Pd2CoNiSi4 (P21/m)

Pd2CoNiSi4 was derived from PdNiSi2 (Pmmn; itself made from NiSi by substitution) by making a 2 + 2 superlattice of Ni and Co (100) planes ({100} on the underlying tetragonal axes).

The geometry is from PBEsol (VASP, 450 eV cutoff) under symmetry constraints.

Computing times, on virtual CPUs of a shared AMD EPYC server
Method | k-points | One run
PBEsol (VASP) | 10×5×4 | 2.3 min on 8 CPUs
One run is the wall time to compute the 16-atom cell from scratch, at fixed geometry with those k-points, plus any analysis of its bands, orbitals and charges, which differs between methods.

The properties listed below are for a state with no moment on Co or Ni. The density of states is a broadened average over interpolated bands, and can be 20% or more from the value at the Fermi level itself.

The crystal is monoclinic (P21/m). Its primitive cell in extended XYZ format, in Å:
16
Lattice="-3.2775 0 0 0 -0.0015 -6.3405 0 -9.7019 -0.0022" pbc="T T T"
Si 0 -0.842 -0.001
Si 0 -0.776 -3.173
Si -1.639 -4.144 -4.817
Si -1.639 -4.139 -1.526
Si 0 -5.56 -6.282
Si 0 -5.564 -3.232
Si -1.639 -8.861 -4.757
Si -1.639 -8.927 -1.584
Co 0 -3.275 -6.326
Co -1.639 -6.429 -4.773
Ni 0 -3.285 -3.186
Ni -1.639 -6.418 -1.572
Pd -1.639 -1.68 -4.72
Pd -1.639 -1.705 -1.624
Pd 0 -8.023 -0.037
Pd 0 -7.998 -3.133

Property | PBEsol
Formation energy (eV/atom) | −0.540
Volume per atom (Å³) | 12.60
Density of states within 0.4 eV of E_F (states/eV per atom) | 0.24

It has no band gap in PBEsol. Local-orbital optB88-vdW in the program SIESTA disagrees on the formation energy, giving −0.326 eV/atom. The machine-learned potential SevenNet-l3i5 has no result, as it relaxes the crystal to another structure.